Computed properties of K2LaAcBr8 (I4/mmm)

K2LaAcBr8 was built from KAcBr4 (P4/mmm) by replacing 50% of the Ac by La in an ordered pattern.

The geometry is from HSE06 (our DFT code, 590 eV cutoff) under symmetry constraints. Single-point runs followed with the hybrid DSH+SOC (our DFT code). Values from r2SCAN (our DFT code) and PBEsol+SOC (our DFT code) follow a separate relaxation.

Computing times, on virtual CPUs of a shared AMD EPYC server
Method | k-points | One run
HSE06 (our DFT code) | 4×4×4 | 61 s on 8 CPUs
r2SCAN (our DFT code) | 4×4×4 | 72 s on 1 CPU
PBEsol+SOC (our DFT code) | 4×4×4 | 30 s on 4 CPUs
r2SCAN+D3(BJ)-ATM (our DFT code) | 4×4×4 | 48 s on 1 CPU
TM (VASP) | 4×4×4 | not given
DSH+SOC (our DFT code) | 2×2×2 | 8.9 min on 6 CPUs
One run is the wall time to compute the 12-atom cell from scratch, at fixed geometry with those k-points, plus any analysis of its bands, orbitals and charges, which differs between methods. One run of DSH+SOC (our DFT code) leaves out the run for its permittivity.

The formation energy's elemental references include the Br2 molecule. DSH is the doubly screened hybrid on PBE, with full exact exchange at short range, a share 1/ε∞ at long range, and a range that follows from the valence electrons' density. By the cell's electronic permittivity in r2SCAN, 1/ε∞ is 31.4%.

The crystal is tetragonal, I4/mmm (No. 139), with a = 7.368 Å, c = 15.693 Å. Its sites are K 4d (0, 1/2, 1/4); Br 16m (0.254, 0.254, 0.1129); La 2b (0, 0, 1/2); Ac 2a (0, 0, 0). K has 8 Br at 3.38 Å; La has 8 Br at 3.12 Å; Ac has 8 Br at 3.18 Å.

At 0 K, PBEsol in the program VASP finds no imaginary vibration at the zone centre.

Property | HSE06 | r2SCAN | DSH+SOC | PBEsol+SOC
Band gap (eV) | 4.26 | 3.12 | 5.71 | 2.67
Formation energy (eV/atom) | −2.181 | −2.323 | n/a | −2.072
Volume per atom (Å³) | 35.50 | 35.17 | n/a | 33.85
Bulk modulus (GPa) | 23 | 25 | n/a | 24
Harmonic-mean hole mass (m_e) | n/a | 0.99 | n/a | n/a
Shear modulus (GPa) | 11 | 11 | n/a | 11
Debye temperature from elasticity (K) | 161 | 164 | n/a | 163